Relaxed structures: CdHg6Te7

One point defect at a time was put into CdHg6Te7: Te vacancy (site 2 of 7); Hg interstitial. The perfect cell has 42 atoms. Its lattice was held, and the atoms relaxed.

CdHg6Te7 (R3m), relaxed in PBEsol:
{"group": "R3m", "cell": {"a": 4.606, "c": 78.769}, "sites": [["Cd", "3a", 0, 0, 0.8572], ["Hg", "3a", 0, 0, 0.1429], ["Hg", "3a", 0, 0, 0.2856], ["Hg", "3a", 0, 0, 0.4287], ["Hg", "3a", 0, 0, 0.5713], ["Hg", "3a", 0, 0, 0.7143], ["Hg", "3a", 0, 0, 0], ["Te", "3a", 0, 0, 0.1072], ["Te", "3a", 0, 0, 0.2499], ["Te", "3a", 0, 0, 0.3929], ["Te", "3a", 0, 0, 0.5355], ["Te", "3a", 0, 0, 0.6786], ["Te", "3a", 0, 0, 0.8215], ["Te", "3a", 0, 0, 0.9642]]}

A neutral Te vacancy (site 2 of 7) in CdHg6Te7 (R3m), 42-atom cell, relaxed in PBEsol:
41
Lattice="0 7.978 0 -6.9091 3.989 0 -2.303 1.3297 26.2565" pbc="T T T"
Te -4.532 5.276 0.917
Te -6.902 9.322 0.91
Te -2.311 9.294 0.91
Hg -2.317 1.341 3.717
Hg -4.596 5.313 3.725
Hg -6.926 9.314 3.717
Te -6.91 6.649 4.676
Te -2.307 6.66 4.697
Te -4.619 10.635 4.697
Hg -6.943 6.668 7.488
Hg -2.33 6.673 7.505
Hg -4.641 10.649 7.505
Te -6.935 4.011 8.468
Te -2.339 4.01 8.46
Te -4.638 7.99 8.468
Hg -6.938 4.021 11.271
Hg -2.372 4.029 11.261
Hg -4.648 7.987 11.271
Te -2.341 1.365 12.211
Te -6.959 9.323 12.211
Te -4.66 5.35 12.29
Cd -2.313 1.361 14.999
Cd -6.942 9.301 14.999
Cd -4.78 5.419 15.105
Te -4.648 2.698 15.905
Te -2.358 6.666 15.905
Te -7.036 6.721 16.16
Hg -2.264 7.339 18.57
Hg -5.185 10.258 18.57
Hg -6.902 6.644 18.993
Te -4.555 7.965 19.94
Te -6.873 11.929 19.94
Hg -8.375 7.495 21.195
Hg -6.81 3.985 23.035
Hg -4.553 7.894 23.035
Te -4.291 5.137 23.313
Te -2.246 1.479 23.402
Te -7.01 9.183 23.402
Hg -4.544 5.283 26.102
Hg -9.187 5.36 26.222
Hg -6.932 9.265 26.222

A neutral Hg interstitial in CdHg6Te7 (R3m), 42-atom cell, spin-polarized, relaxed in PBEsol:
43
Lattice="0 7.978 0 -6.9091 3.989 0 -2.303 1.3297 26.2565" pbc="T T T"
Hg -2.301 4.05 0.061
Hg -6.902 4.063 0.061
Hg -4.613 8.028 0.061
Te -2.309 1.387 0.963
Te -4.597 5.375 0.986
Te -6.908 9.378 0.963
Hg -2.335 1.373 3.764
Hg -4.577 5.364 3.788
Hg -6.91 9.406 3.764
Te -6.914 6.712 4.598
Te -4.606 2.717 4.727
Te -2.3 6.712 4.727
Hg -6.912 6.711 7.365
Hg -4.604 2.718 7.54
Hg -2.3 6.709 7.54
Te -2.268 4.03 8.398
Te -6.907 4.091 8.393
Te -4.641 8.017 8.393
Hg -2.184 3.981 11.185
Hg -6.913 4.19 11.179
Hg -4.728 7.972 11.178
Te -4.459 5.295 12.187
Te -2.454 9.282 12.188
Te -6.909 9.543 12.188
Hg -6.911 6.71 13.254
Cd -2.264 1.413 15.076
Cd -4.643 5.402 15.074
Cd -6.908 9.325 15.076
Te -4.605 2.721 15.957
Te -2.302 6.71 15.957
Te -6.907 6.709 16.289
Hg -4.606 2.722 18.781
Hg -2.302 6.711 18.781
Hg -6.904 6.708 19.128
Te -6.908 3.994 19.799
Te -2.347 4.077 19.792
Te -4.555 8.069 19.799
Hg -6.912 4.012 22.61
Hg -2.341 4.074 22.6
Hg -4.573 8.063 22.61
Te -2.28 1.41 23.513
Te -4.632 5.396 23.513
Te -6.913 9.341 23.513
